Relaxed structures: Sc2Si2O7

In Sc2Si2O7, a fraction x of the Sc atoms was replaced by Lu. Every composition used one cell of 11 atoms with 2 of these sites, and the atoms and the lattice relaxed.

Sc2Si2O7 (C2/m), relaxed in BEEF-vdW (VASP):
{"group": "C2/m", "cell": {"a": 6.58, "b": 8.597, "c": 4.735, "beta": 102.97}, "sites": [["O", "2c", 0, 0, 0.5], ["O", "4i", 0.107, 0.5, 0.2804], ["O", "8j", 0.2348, 0.157, 0.2126], ["Sc", "4g", 0, 0.3103, 0], ["Si", "4i", 0.2226, 0, 0.4073]]}

LuScSi2O7 (C2), relaxed in r2SCAN (VASP):
{"group": "C2", "cell": {"a": 6.654, "b": 8.663, "c": 4.698, "beta": 102.02}, "sites": [["Lu", "2a", 0, 0.3017, 0], ["O", "2b", 0, 0.0269, 0.5], ["O", "4c", 0.113, 0.498, 0.2814], ["O", "4c", 0.2222, 0.8428, 0.2226], ["O", "4c", 0.2499, 0.6508, 0.7875], ["Sc", "2a", 0, 0.6864, 0], ["Si", "4c", 0.2213, 0.001, 0.4114]]}

LuScSi2O7 (C2), relaxed in BEEF-vdW (VASP):
{"group": "C2", "cell": {"a": 6.712, "b": 8.755, "c": 4.743, "beta": 102.23}, "sites": [["Lu", "2a", 0, 0.3027, 0], ["O", "2b", 0, 0.0279, 0.5], ["O", "4c", 0.1139, 0.4979, 0.2824], ["O", "4c", 0.2203, 0.8431, 0.2224], ["O", "4c", 0.2492, 0.1499, 0.211], ["Sc", "2a", 0, 0.6858, 0], ["Si", "4c", 0.22, 0.001, 0.4103]]}

LuScSi2O7 (C2), relaxed in LDA (GPAW):
{"group": "C2", "cell": {"a": 6.569, "b": 8.541, "c": 4.679, "beta": 101.9}, "sites": [["Lu", "2a", 0, 0.3002, 0], ["O", "2b", 0, 0.03, 0.5], ["O", "4c", 0.1079, 0.4976, 0.2783], ["O", "4c", 0.2231, 0.8398, 0.221], ["O", "4c", 0.2473, 0.6534, 0.7888], ["Sc", "2a", 0, 0.6869, 0], ["Si", "4c", 0.2249, 0.0008, 0.4116]]}
